Relaxed structures: Sc2Fe3Ir

In Sc2Fe3Ir, one Fe atom in 12 was replaced by Mn, Co or Ni. All runs used one cell of 24 atoms, in which the atoms and the lattice relaxed.

Mn substituting for Fe in Sc2Fe3Ir (R-3m), 1 in 12, spin-polarized, relaxed in PBEsol:
{"group": "C2/m", "cell": {"a": 10.058, "b": 9.694, "c": 6.997, "beta": 93.06}, "sites": [["Fe", "2a", 0, 0, 0], ["Fe", "4f", 0.25, 0.25, 0.5], ["Fe", "8j", 0.1241, 0.375, 0.2499], ["Fe", "8j", 0.125, 0.125, 0.2499], ["Ir", "4h", 0, 0.2498, 0.5], ["Ir", "4i", 0.2492, 0.5, 0.999], ["Mn", "2b", 0, 0.5, 0], ["Sc", "4i", 0.1265, 0, 0.6236], ["Sc", "4i", 0.1267, 0.5, 0.6227], ["Sc", "8j", 0.1239, 0.2494, 0.8759]]}

Mn substituting for Fe in Sc2Fe3Ir (R-3m), 1 in 12, spin-polarized, relaxed in r2SCAN (doubtful):
{"group": "C2/m", "cell": {"a": 10.277, "b": 9.996, "c": 7.173, "beta": 91.51}, "sites": [["Fe", "2a", 0, 0, 0], ["Fe", "4f", 0.25, 0.25, 0.5], ["Fe", "8j", 0.1249, 0.1248, 0.2497], ["Fe", "8j", 0.1274, 0.3746, 0.2533], ["Ir", "4h", 0, 0.2497, 0.5], ["Ir", "4i", 0.2486, 0, 0.9975], ["Mn", "2b", 0, 0.5, 0], ["Sc", "4i", 0.1245, 0, 0.6239], ["Sc", "4i", 0.1255, 0.5, 0.6244], ["Sc", "8j", 0.1249, 0.2499, 0.8749]]}

Co substituting for Fe in Sc2Fe3Ir (R-3m), 1 in 12, spin-polarized, relaxed in PBEsol:
{"group": "C2/m", "cell": {"a": 10.112, "b": 9.652, "c": 6.974, "beta": 93.05}, "sites": [["Co", "2b", 0, 0.5, 0], ["Fe", "2a", 0, 0, 0], ["Fe", "4f", 0.25, 0.25, 0.5], ["Fe", "8j", 0.1247, 0.1252, 0.2495], ["Fe", "8j", 0.1258, 0.3751, 0.2499], ["Ir", "4h", 0, 0.2504, 0.5], ["Ir", "4i", 0.2491, 0, 0.9981], ["Sc", "4i", 0.1263, 0, 0.6231], ["Sc", "4i", 0.1266, 0.5, 0.6241], ["Sc", "8j", 0.1232, 0.2511, 0.8773]]}

Co substituting for Fe in Sc2Fe3Ir (R-3m), 1 in 12, spin-polarized, relaxed in r2SCAN (doubtful):
{"group": "C2/m", "cell": {"a": 10.254, "b": 9.983, "c": 7.133, "beta": 92.29}, "sites": [["Co", "2b", 0, 0.5, 0], ["Fe", "2a", 0, 0, 0], ["Fe", "4f", 0.25, 0.25, 0.5], ["Fe", "8j", 0.1239, 0.3757, 0.2475], ["Fe", "8j", 0.125, 0.1254, 0.2504], ["Ir", "4h", 0, 0.2506, 0.5], ["Ir", "4i", 0.2491, 0, 0.0009], ["Sc", "4i", 0.125, 0.5, 0.6258], ["Sc", "4i", 0.1261, 0, 0.6253], ["Sc", "8j", 0.1247, 0.2504, 0.8758]]}

Ni substituting for Fe in Sc2Fe3Ir (R-3m), 1 in 12, spin-polarized, relaxed in PBEsol:
{"group": "C2/m", "cell": {"a": 10.132, "b": 9.636, "c": 6.976, "beta": 92.74}, "sites": [["Fe", "2a", 0, 0, 0], ["Fe", "4f", 0.25, 0.25, 0.5], ["Fe", "8j", 0.1244, 0.1252, 0.2488], ["Fe", "8j", 0.1285, 0.3747, 0.2523], ["Ir", "4h", 0, 0.2508, 0.5], ["Ir", "4i", 0.2494, 0, 0.9972], ["Ni", "2b", 0, 0.5, 0], ["Sc", "4i", 0.1258, 0, 0.6222], ["Sc", "4i", 0.1268, 0.5, 0.6237], ["Sc", "8j", 0.1233, 0.251, 0.877]]}

Ni substituting for Fe in Sc2Fe3Ir (R-3m), 1 in 12, spin-polarized, relaxed in r2SCAN (doubtful):
{"group": "C2/m", "cell": {"a": 10.291, "b": 9.95, "c": 7.128, "beta": 92.2}, "sites": [["Fe", "2a", 0, 0, 0], ["Fe", "4f", 0.25, 0.25, 0.5], ["Fe", "8j", 0.1247, 0.1257, 0.2501], ["Fe", "8j", 0.1255, 0.3757, 0.2482], ["Ir", "4h", 0, 0.2511, 0.5], ["Ir", "4i", 0.248, 0, 0.9993], ["Ni", "2b", 0, 0.5, 0], ["Sc", "4i", 0.1257, 0.5, 0.6259], ["Sc", "4i", 0.1261, 0, 0.6243], ["Sc", "8j", 0.125, 0.2514, 0.8759]]}
